Relaxed structures: YAu2In

In YAu2In, every In atom was replaced by Al or Tl. Each began in the structure of YAu2In, and the atoms and the lattice relaxed within its symmetry.

YAu2In (Fm-3m), relaxed in mBEEF (VASP):
{"group": "Fm-3m", "cell": {"a": 6.922}, "sites": [["Au", "8c", 0.25, 0.25, 0.25], ["In", "4b", 0, 0, 0.5], ["Y", "4a", 0, 0, 0]]}

YAu2Al (Fm-3m), unstable to distortion according to a learned potential, relaxed in mBEEF (VASP):
{"group": "Fm-3m", "cell": {"a": 6.755}, "sites": [["Al", "4b", 0, 0, 0.5], ["Au", "8c", 0.25, 0.25, 0.25], ["Y", "4a", 0, 0, 0]]}

YAu2Al (Fm-3m), unstable to distortion according to a learned potential, relaxed in SCAN (GPAW):
{"group": "Fm-3m", "cell": {"a": 6.747}, "sites": [["Al", "4b", 0, 0, 0.5], ["Au", "8c", 0.25, 0.25, 0.25], ["Y", "4a", 0, 0, 0]]}

YAu2Tl (Fm-3m), unstable to distortion according to a learned potential, relaxed in LDA (GPAW):
{"group": "Fm-3m", "cell": {"a": 6.881}, "sites": [["Au", "8c", 0.25, 0.25, 0.25], ["Tl", "4b", 0, 0, 0.5], ["Y", "4a", 0, 0, 0]]}

YAu2Tl (Fm-3m), unstable to distortion according to a learned potential, relaxed in mBEEF (VASP):
{"group": "Fm-3m", "cell": {"a": 7.005}, "sites": [["Au", "8c", 0.25, 0.25, 0.25], ["Tl", "4b", 0, 0, 0.5], ["Y", "4a", 0, 0, 0]]}

YAu2Tl (Fm-3m), unstable to distortion according to a learned potential, relaxed in SCAN (GPAW):
{"group": "Fm-3m", "cell": {"a": 7.004}, "sites": [["Au", "8c", 0.25, 0.25, 0.25], ["Tl", "4b", 0, 0, 0.5], ["Y", "4a", 0, 0, 0]]}

YAu2Tl (Fm-3m), unstable to distortion according to a learned potential, relaxed in HSE06 (our DFT code):
{"group": "Fm-3m", "cell": {"a": 7.032}, "sites": [["Au", "8c", 0.25, 0.25, 0.25], ["Tl", "4b", 0, 0, 0.5], ["Y", "4a", 0, 0, 0]]}

YAu2Al (Fm-3m), held on the lattice of YAu2In, relaxed in r2SCAN (our DFT code):
{"group": "Fm-3m", "cell": {"a": 6.951}, "sites": [["Al", "4b", 0, 0, 0.5], ["Au", "8c", 0.25, 0.25, 0.25], ["Y", "4a", 0, 0, 0]]}

YAu2Al (Fm-3m), held on the lattice of YAu2In, relaxed in PBEsol (VASP):
{"group": "Fm-3m", "cell": {"a": 6.883}, "sites": [["Al", "4b", 0, 0, 0.5], ["Au", "8c", 0.25, 0.25, 0.25], ["Y", "4a", 0, 0, 0]]}

YAu2Al (Fm-3m), held on the lattice of YAu2In, relaxed in LDA (GPAW):
{"group": "Fm-3m", "cell": {"a": 6.815}, "sites": [["Al", "4b", 0, 0, 0.5], ["Au", "8c", 0.25, 0.25, 0.25], ["Y", "4a", 0, 0, 0]]}

YAu2Al (Fm-3m), held on the lattice of YAu2In, relaxed in mBEEF (VASP):
{"group": "Fm-3m", "cell": {"a": 6.922}, "sites": [["Al", "4b", 0, 0, 0.5], ["Au", "8c", 0.25, 0.25, 0.25], ["Y", "4a", 0, 0, 0]]}

YAu2Al (Fm-3m), held on the lattice of YAu2In, relaxed in SCAN (GPAW):
{"group": "Fm-3m", "cell": {"a": 6.911}, "sites": [["Al", "4b", 0, 0, 0.5], ["Au", "8c", 0.25, 0.25, 0.25], ["Y", "4a", 0, 0, 0]]}

YAu2Al (Fm-3m), held on the lattice of YAu2In, relaxed in HSE06 (our DFT code):
{"group": "Fm-3m", "cell": {"a": 6.954}, "sites": [["Al", "4b", 0, 0, 0.5], ["Au", "8c", 0.25, 0.25, 0.25], ["Y", "4a", 0, 0, 0]]}
